Relaxed structures: HfZrSe4

Sheets with different numbers of (100) layers were taken from layered HfZrSe4, stacked as in the bulk. Indices refer to the conventional cell of the ordered crystal (C2/m). On the hexagonal axes of the simpler crystal in which Zr and Hf aren't told apart, (100) is of the type {0001}. Each sheet stands free in vacuum, and its atoms and in-plane lattice relaxed.

A sheet of HfZrSe4 (C2/m), 3 layers, relaxed in PBE+D3(BJ) (GPAW):
18
Lattice="6.4561 0 0 0 3.7325 0 0 0 28.3032" pbc="T T F"
Se 2.162 0 6.491
Se 5.369 1.866 6.488
Zr 6.453 0 8.089
Hf 3.227 1.866 8.08
Se 4.288 0 9.673
Se 1.087 1.866 9.678
Se 2.138 0 12.559
Se 5.389 1.866 12.563
Hf 6.453 0 14.152
Zr 3.225 1.866 14.152
Se 4.311 0 15.744
Se 1.06 1.866 15.74
Se 2.161 0 18.63
Se 5.363 1.866 18.626
Zr 6.452 0 20.215
Hf 3.223 1.866 20.223
Se 4.288 0 21.813
Se 1.08 1.866 21.815
